Relaxed structures: Cr3AlO4Cl4

One point defect at a time was put into a sheet of Cr3AlO4Cl4: O vacancy (next to 4 Cr); Cr vacancy (6-fold site). The perfect cell has 24 atoms. Its lattice was held, and the atoms relaxed.

A sheet of Cr3AlO4Cl4, spin-polarized, relaxed in PBEsol (GPAW):
24
Lattice="-3.8072 6.3104 0 -3.8072 -6.3104 0 0 0 18.0556" pbc="T T F"
Cl -5.711 -1.601 6.509
Cl -1.904 -1.601 6.509
Cl -5.711 1.601 6.509
Cl -1.904 1.601 6.509
Al -1.904 -3.155 8.222
Cr -5.711 0 8.153
Cr -1.904 0 8.153
Al -1.904 3.155 8.222
O -3.807 -3.155 8.587
O -3.807 0 8.603
O 0 0 8.603
O -3.807 3.155 8.587
O -5.711 -1.609 9.4
O -1.904 -1.609 9.4
O -5.711 1.609 9.4
O -1.904 1.609 9.4
Cr -3.807 -4.732 9.857
Cr -3.807 -1.578 9.857
Cr -3.807 1.578 9.857
Cr -3.807 4.732 9.857
Cl -3.807 -3.155 11.541
Cl -3.807 0 11.536
Cl 0 0 11.536
Cl -3.807 3.155 11.541

A neutral O vacancy (next to 4 Cr) in a sheet of Cr3AlO4Cl4, 24-atom cell, spin-polarized, relaxed in PBEsol (GPAW):
23
Lattice="-3.8072 6.3104 0 -3.8072 -6.3104 0 0 0 18.0556" pbc="T T F"
Cl -5.789 -1.59 6.521
Cl -1.825 -1.59 6.521
Cl -5.789 1.59 6.521
Cl -1.825 1.59 6.521
Al -1.904 -3.155 8.209
Cr -5.751 0 8.186
Cr -1.863 0 8.186
Al -1.904 3.155 8.209
O -3.807 -3.122 8.583
O -3.807 0 8.615
O -3.807 3.122 8.583
O -5.735 -1.594 9.391
O -1.88 -1.594 9.391
O -5.735 1.594 9.391
O -1.88 1.594 9.391
Cr -3.807 -4.702 9.851
Cr -3.807 -1.562 9.856
Cr -3.807 1.562 9.856
Cr -3.807 4.702 9.851
Cl -3.807 -3.152 11.548
Cl 0 0 11.46
Cl -3.807 3.152 11.548
Cl -3.807 0 11.553

A neutral Cr vacancy (6-fold site) in a sheet of Cr3AlO4Cl4, 24-atom cell, spin-polarized, relaxed in PBEsol (GPAW):
23
Lattice="-3.8072 6.3104 0 -3.8072 -6.3104 0 0 0 18.0556" pbc="T T F"
Cl -1.904 -1.511 6.528
Cl -1.904 1.511 6.528
Cl -5.711 -1.655 6.559
Cl -5.711 1.655 6.559
Al -5.711 -3.134 8.137
Al -5.711 3.134 8.137
Cr -1.904 0 8.178
O -3.807 -3.155 8.571
O -3.807 3.155 8.571
O -3.67 0 8.712
O -0.138 0 8.712
O -1.904 -1.651 9.399
O -1.904 1.651 9.399
O -5.711 -1.791 9.545
O -5.711 1.791 9.545
Cr -3.723 -4.743 9.787
Cr -3.892 -1.567 9.787
Cr -3.892 1.567 9.787
Cr -3.723 4.743 9.787
Cl -3.807 -3.155 11.487
Cl -7.5 0 11.5
Cl -3.921 0 11.5
Cl -3.807 3.155 11.487
